Orthorhombic BeGeF4 from first principles

This crystal was modelled from BePbF4 (Pnma) by replacing Pb by Ge.

Quantum ESPRESSO relaxed the cell in rev-vdW-DF2, with SPMS 1.0 norm-conserving PBE pseudopotentials, cutoffs of 80 Ry for the orbitals and 320 Ry for the density, and Gaussian smearing of 0.02 eV. That geometry also served for the hybrid HSE06 (VASP).

Computing times, on virtual CPUs of a shared server
Method | k-points | One run
rev-vdW-DF2 (Quantum ESPRESSO) | 3×4×3 | 2.9 min on 16 CPUs
LAK (VASP) | 3×4×3 | not given
HSE06 (VASP) | 2×3×2 | not given
One run is the wall time to compute the 24-atom cell from scratch, at fixed geometry with those k-points, plus any analysis of its bands, orbitals and charges, which differs between methods.

The HSE06 k-mesh misses a band edge, which was reached by a step of 0.17 eV along the rev-vdW-DF2 bands.

Method | Band gap (eV) | Formation energy (eV/atom) | Volume per atom (Å³) | Harmonic-mean electron mass (m_e)
rev-vdW-DF2 | 5.27 | −2.754 | 13.51 | 1.043
HSE06 | 6.64 | n/a | n/a | n/a

In rev-vdW-DF2 the gap is nearly direct; the valence edge is mainly F p and Ge s; the conduction edge is mainly Ge p.

The crystal is orthorhombic, Pnma (No. 62), with a = 9.277 Å, b = 5.207 Å, c = 6.713 Å. Its sites are Be 4c (0.059, 1/4, 0.758); F 4c (0.183, 1/4, 0.908), 8d (0.039, 0.504, 0.211), 4c (0.122, 1/4, 0.544); Ge 4c (0.188, 1/4, 0.250). Be has 4 F at 1.53 to 1.58 Å; Ge has 4 F at 1.94 to 2.29 Å.